Relaxed structures: HfZrN2Cl2

Sheets with different numbers of (100) layers were taken from layered HfZrN2Cl2, stacked as in the bulk. Indices refer to the conventional cell of the ordered crystal (C2/m). On the hexagonal axes of the simpler crystal in which Zr and Hf aren't told apart, (100) is of the type {0001}. Each sheet stands free in vacuum, and its atoms and in-plane lattice relaxed.

A sheet of HfZrN2Cl2 (C2/m), 1 layer, relaxed in PBE+D3(BJ) (GPAW):
12
Lattice="3.584 0 0 0 6.2084 0 0 0 19.2172" pbc="T T F"
Cl 0 2.086 6.493
Cl 1.792 5.155 6.488
Hf 1.792 3.106 8.297
Zr 0 6.205 8.301
N 1.792 1.034 8.746
N 0 4.138 8.754
N 0 -0.001 10.471
N 1.792 3.104 10.464
Zr 1.792 1.037 10.917
Hf 0 4.136 10.92
Cl 0 2.087 12.729
Cl 1.792 5.156 12.724

A sheet of HfZrN2Cl2 (C2/m), 2 layers, relaxed in PBE+D3(BJ) (GPAW):
24
Lattice="3.5844 0 0 0 6.2091 0 0 0 28.3983" pbc="T T F"
Cl 0 2.086 6.486
Cl 1.792 5.156 6.481
Hf 1.792 3.106 8.29
Zr 0 6.206 8.293
N 1.792 1.034 8.738
N 0 4.139 8.746
N 0 0 10.463
N 1.792 3.104 10.455
Zr 1.792 1.037 10.907
Hf 0 4.137 10.91
Cl 0 2.087 12.712
Cl 1.792 5.157 12.706
Cl 1.792 3.12 15.693
Cl 0 6.19 15.686
Zr 1.792 1.03 17.491
Hf 0 4.14 17.488
N 0 2.068 17.936
N 1.792 5.173 17.943
N 1.792 1.033 19.66
N 0 4.138 19.653
Zr 0 2.071 20.105
Hf 1.792 5.17 20.108
Cl 1.792 3.121 21.917
Cl 0 6.19 21.912
